Computed properties of Na3UO4 (I4/mmm)

This crystal was derived from Li3UO4 (I4/mmm) by replacing Li by Na.

We optimised the atoms and lattice with plane-wave PBEsol in our DFT code, keeping the symmetry. For comparison we relaxed it with the hybrid HSE06 (our DFT code).

Computing times, on virtual CPUs of a shared AMD EPYC server
Method | k-points | One run
PBEsol (our DFT code) | 11×11×11 | 65 s on 2 CPUs
r2SCAN (our DFT code) | 11×11×11 | 68 s on 2 CPUs
TASK (VASP) | 11×11×11 | not given
r2SCAN+SOC (VASP) | 11×11×11 | not given
TPSSh (VASP) | 4×4×4 | not given
HSE06 (our DFT code) | 10×10×10 | 11 min on 16 CPUs
One run is the wall time to compute the 8-atom cell from scratch, at fixed geometry with those k-points, plus any analysis of its bands, orbitals and charges, which differs between methods. Semilocal runs correct the energies, forces and stresses of TPSSh (VASP) for a coarse k-mesh, and a single run's time leaves them out.

In compounds of U, Np and Pu the orbital moment opposes the spin and is usually the larger, so a spin moment doesn't compare with a measured moment. Spin-orbit coupling is strong in a 5f shell, and a method leaves it out unless its name or settings say otherwise. Spin-orbit coupling splits 5f bands by about 1 eV, so the gaps, masses and densities of states of a method without it are rough. PBEsol: Without a Hubbard U, the 5f levels lie too near the Fermi level, and PBEsol's volumes for magnetic 5f compounds are typically 4 to 5% below the measured ones. HSE06: A partly filled 5f shell can settle in one of several states, which need not be the lowest, nor the same in every cell. Bulk Na3UO4 was computed with parallel spins. At its relaxed geometry under PBEsol, the lower of two antiparallel starts ends within 15 meV per magnetic atom, so the true order is left open.

data_Na3UO4
_symmetry_space_group_name_H-M 'I4/mmm'
_symmetry_Int_Tables_number 139
_cell_length_a 4.604
_cell_length_b 4.604
_cell_length_c 10.013
_cell_angle_alpha 90
_cell_angle_beta 90
_cell_angle_gamma 90
loop_
_atom_site_label
_atom_site_fract_x
_atom_site_fract_y
_atom_site_fract_z
Na1 0 0 0
Na2 0 0.5 0.25
O1 0 0.5 0
O2 0 0 0.302
U1 0 0 0.5

Band gap (eV): PBEsol gives 0.26, HSE06 gives 3.53
Formation energy (eV/atom): PBEsol gives −2.377, HSE06 gives −2.577
Spin moment per atom (μB): PBEsol gives 0.12, HSE06 gives 0.12
Volume per atom (Å³): PBEsol gives 13.27, HSE06 gives 13.39

The PBEsol gap is so narrow that the bands may be crossed or inverted.

A sample of this composition has been made, with a cell that fits Fm-3m (quoted by Smith et al., 2017).

At 0 K, PBEsol finds it unstable, with imaginary vibration at the zone centre (down to 62i cm⁻¹).